Relaxed structures: YRh2Ge2

In YRh2Ge2, every Y atom was replaced by Sr or La. Each began in the structure of YRh2Ge2, and the atoms and the lattice relaxed within its symmetry.

YRh2Ge2 (I4/mmm), relaxed in r2SCAN (VASP):
{"group": "I4/mmm", "cell": {"a": 4.111, "c": 10.302}, "sites": [["Ge", "4e", 0, 0, 0.378], ["Rh", "4d", 0, 0.5, 0.25], ["Y", "2a", 0, 0, 0]]}

YRh2Ge2 (I4/mmm), relaxed in PBE (GPAW):
{"group": "I4/mmm", "cell": {"a": 4.143, "c": 10.382}, "sites": [["Ge", "4e", 0, 0, 0.3782], ["Rh", "4d", 0, 0.5, 0.25], ["Y", "2a", 0, 0, 0]]}

YRh2Ge2 (I4/mmm), relaxed in r2SCAN+rVV10 (VASP):
{"group": "I4/mmm", "cell": {"a": 4.102, "c": 10.294}, "sites": [["Ge", "4e", 0, 0, 0.3781], ["Rh", "4d", 0, 0.5, 0.25], ["Y", "2a", 0, 0, 0]]}

SrRh2Ge2 (I4/mmm), relaxed in r2SCAN (VASP):
{"group": "I4/mmm", "cell": {"a": 4.194, "c": 10.867}, "sites": [["Ge", "4e", 0, 0, 0.3664], ["Rh", "4d", 0, 0.5, 0.25], ["Sr", "2a", 0, 0, 0]]}

SrRh2Ge2 (I4/mmm), relaxed in PBEsol (VASP):
{"group": "I4/mmm", "cell": {"a": 4.167, "c": 10.709}, "sites": [["Ge", "4e", 0, 0, 0.3689], ["Rh", "4d", 0, 0.5, 0.25], ["Sr", "2a", 0, 0, 0]]}

SrRh2Ge2 (I4/mmm), relaxed in r2SCAN+rVV10 (VASP):
{"group": "I4/mmm", "cell": {"a": 4.185, "c": 10.802}, "sites": [["Ge", "4e", 0, 0, 0.3673], ["Rh", "4d", 0, 0.5, 0.25], ["Sr", "2a", 0, 0, 0]]}

LaRh2Ge2 (I4/mmm), relaxed in r2SCAN (VASP):
{"group": "I4/mmm", "cell": {"a": 4.192, "c": 10.627}, "sites": [["Ge", "4e", 0, 0, 0.3718], ["La", "2a", 0, 0, 0], ["Rh", "4d", 0, 0.5, 0.25]]}

LaRh2Ge2 (I4/mmm), relaxed in PBE (GPAW):
{"group": "I4/mmm", "cell": {"a": 4.222, "c": 10.677}, "sites": [["Ge", "4e", 0, 0, 0.3729], ["La", "2a", 0, 0, 0], ["Rh", "4d", 0, 0.5, 0.25]]}

LaRh2Ge2 (I4/mmm), relaxed in r2SCAN+rVV10 (VASP):
{"group": "I4/mmm", "cell": {"a": 4.183, "c": 10.601}, "sites": [["Ge", "4e", 0, 0, 0.3722], ["La", "2a", 0, 0, 0], ["Rh", "4d", 0, 0.5, 0.25]]}
